Relaxed structures: ThS2

In ThS2, one S atom in 16 (12-fold site) was replaced by As, Sb or I. All runs used one cell of 24 atoms, in which the atoms and the lattice relaxed.

As substituting for S (12-fold site) in ThS2 (Pnma), 1 in 16, spin-polarized, relaxed in r2SCAN:
24
Lattice="-7.2979 4.3017 -0.0503 7.2979 4.3017 0.0503 -0.06 -4.3017 -8.7253" pbc="T T T"
S -1.056 -1.075 -8.12
As -1.154 3.226 -8.104
Th 1.777 -1.075 -7.699
Th 1.794 3.226 -7.656
S -3.5 1.049 -7.347
S 3.798 1.102 -7.296
S 0.192 1.059 -5.776
S 0.192 5.394 -5.776
Th -1.85 -1.075 -5.423
Th -1.826 3.226 -5.294
S -4.67 3.226 -5.026
S 2.597 3.226 -4.945
S -2.659 1.042 -3.773
S 4.638 1.109 -3.722
Th 1.81 1.059 -3.321
Th 1.81 5.394 -3.321
S -0.221 -1.075 -2.951
S -0.224 3.226 -2.881
S -3.874 3.226 -1.5
S 3.384 3.226 -1.415
Th -1.836 1.117 -1.085
Th -1.836 5.336 -1.085
S 0.999 1.032 -0.595
S 0.999 5.421 -0.595

As substituting for S (12-fold site) in ThS2 (Pnma), 1 in 16, spin-polarized, relaxed in PBEsol:
24
Lattice="-7.2008 4.2129 -0.0447 7.2008 4.2129 0.0447 -0.0532 -4.2129 -8.6296" pbc="T T T"
S -1.042 -1.053 -8.057
As -1.094 3.16 -8.035
Th 1.748 -1.053 -7.579
Th 1.79 3.16 -7.535
S -3.41 1.049 -7.236
S 3.79 1.058 -7.191
S 0.208 1.037 -5.732
S 0.208 5.282 -5.732
Th -1.828 -1.053 -5.402
Th -1.822 3.16 -5.283
S -4.622 3.16 -4.945
S 2.565 3.16 -4.873
S -2.627 1.019 -3.749
S 4.573 1.088 -3.705
Th 1.785 1.04 -3.248
Th 1.785 5.28 -3.248
S -0.245 -1.053 -2.897
S -0.24 3.16 -2.846
S -3.84 3.16 -1.493
S 3.325 3.16 -1.41
Th -1.808 1.089 -1.111
Th -1.808 5.23 -1.111
S 0.985 1.01 -0.569
S 0.985 5.309 -0.569

Sb substituting for S (12-fold site) in ThS2 (Pnma), 1 in 16, relaxed in r2SCAN:
24
Lattice="-7.2975 4.3519 -0.0964 7.2975 4.3519 0.0964 -0.1151 -4.3519 -8.8302" pbc="T T T"
S -1.052 -1.088 -8.227
Sb -1.355 3.264 -8.097
Th 1.801 -1.088 -7.848
Th 1.767 3.264 -7.752
S -3.595 0.939 -7.524
S 3.703 1.237 -7.428
S 0.136 1.056 -5.797
S 0.136 5.472 -5.797
Th -1.88 -1.088 -5.538
S -4.648 3.264 -5.17
Th -1.796 3.264 -5.11
S 2.532 3.264 -4.977
S -2.692 0.995 -3.823
S 4.606 1.181 -3.727
Th 1.782 1.035 -3.378
Th 1.782 5.493 -3.378
S -0.22 -1.088 -3.014
S -0.212 3.264 -2.814
S -3.874 3.264 -1.624
S 3.418 3.264 -1.399
Th -1.854 1.201 -1.149
Th -1.854 5.327 -1.149
S 0.995 1.027 -0.621
S 0.995 5.501 -0.621

Sb substituting for S (12-fold site) in ThS2 (Pnma), 1 in 16, relaxed in PBEsol:
24
Lattice="-7.1676 4.2604 -0.1047 7.1676 4.2604 0.1047 -0.1241 -4.2604 -8.7556" pbc="T T T"
S -1.01 -1.065 -8.211
Sb -1.425 3.195 -8.004
Th 1.799 -1.065 -7.741
Th 1.661 3.195 -7.624
S -3.519 0.874 -7.449
S 3.648 1.257 -7.345
S 0.148 1.034 -5.779
S 0.148 5.357 -5.779
Th -1.889 -1.065 -5.598
S -4.564 3.195 -5.119
Th -1.757 3.195 -5.043
S 2.462 3.195 -4.914
S -2.635 0.936 -3.813
S 4.533 1.194 -3.708
Th 1.755 1.011 -3.303
Th 1.755 5.38 -3.303
S -0.241 -1.065 -2.966
S -0.194 3.195 -2.761
S -3.822 3.195 -1.654
S 3.339 3.195 -1.409
Th -1.818 1.169 -1.183
Th -1.818 5.221 -1.183
S 0.976 0.994 -0.589
S 0.976 5.396 -0.589

I substituting for S (12-fold site) in ThS2 (Pnma), 1 in 16, relaxed in r2SCAN:
24
Lattice="-7.3928 4.2967 0.0146 7.3928 4.2967 -0.0146 0.0177 -4.2967 -8.8377" pbc="T T T"
S -0.965 -1.074 -8.224
I -0.957 3.223 -8.086
Th 1.911 -1.074 -7.888
Th 2.186 3.223 -7.878
S -3.432 1.051 -7.417
S 3.961 1.097 -7.431
S 0.107 1.056 -5.738
S 0.107 5.389 -5.738
Th -1.819 -1.074 -5.481
Th -1.904 3.223 -5.157
S -4.763 3.223 -5.077
S 2.613 3.223 -5.079
S -2.752 1.004 -3.793
S 4.641 1.145 -3.808
Th 1.803 1.06 -3.403
Th 1.803 5.386 -3.403
S -0.261 -1.074 -2.921
S -0.274 3.223 -2.853
S -3.86 3.223 -1.552
S 3.548 3.223 -1.424
Th -1.822 1.186 -1.198
Th -1.822 5.259 -1.198
S 1.082 1.054 -0.654
S 1.082 5.392 -0.654

I substituting for S (12-fold site) in ThS2 (Pnma), 1 in 16, relaxed in PBEsol:
24
Lattice="-7.2911 4.1953 -0.006 7.2911 4.1953 0.006 -0.0069 -4.1953 -8.7283" pbc="T T T"
S -0.999 -1.049 -8.163
I -1.002 3.147 -8.028
Th 1.823 -1.049 -7.697
Th 2.072 3.147 -7.686
S -3.397 1.035 -7.303
S 3.894 1.062 -7.297
S 0.172 1.034 -5.738
S 0.172 5.259 -5.738
Th -1.805 -1.049 -5.49
Th -1.876 3.147 -5.143
S -4.691 3.147 -4.985
S 2.592 3.147 -4.964
S -2.701 0.964 -3.786
S 4.59 1.134 -3.78
Th 1.795 1.035 -3.292
Th 1.795 5.258 -3.292
S -0.273 -1.049 -2.888
S -0.269 3.147 -2.832
S -3.868 3.147 -1.555
S 3.445 3.147 -1.417
Th -1.822 1.154 -1.226
Th -1.822 5.139 -1.226
S 1.046 1.028 -0.608
S 1.046 5.265 -0.608
